Relaxed structures: KBiS2

In KBiS2, every Bi atom was replaced by As, Y or In. Each began in the structure of KBiS2, and the atoms and the lattice relaxed within its symmetry.

KBiS2 (R-3m), relaxed in PBE (CP2K):
{"group": "R-3m", "cell": {"a": 4.176, "c": 22.406}, "sites": [["Bi", "3a", 0, 0, 0], ["K", "3b", 0, 0, 0.5], ["S", "6c", 0, 0, 0.2626]]}

KAsS2 (R-3m), unstable to distortion according to a learned potential, relaxed in PBE (CP2K):
{"group": "R-3m", "cell": {"a": 3.856, "c": 21.996}, "sites": [["As", "3a", 0, 0, 0], ["K", "3b", 0, 0, 0.5], ["S", "6c", 0, 0, 0.2692]]}

KInS2 (R-3m), relaxed in PBE (CP2K):
{"group": "R-3m", "cell": {"a": 3.952, "c": 22.041}, "sites": [["In", "3a", 0, 0, 0], ["K", "3b", 0, 0, 0.5], ["S", "6c", 0, 0, 0.2681]]}

KYS2 (R-3m), held on the lattice of KBiS2, relaxed in PBE (CP2K):
{"group": "R-3m", "cell": {"a": 4.176, "c": 22.405}, "sites": [["K", "3b", 0, 0, 0.5], ["S", "6c", 0, 0, 0.2683], ["Y", "3a", 0, 0, 0]]}
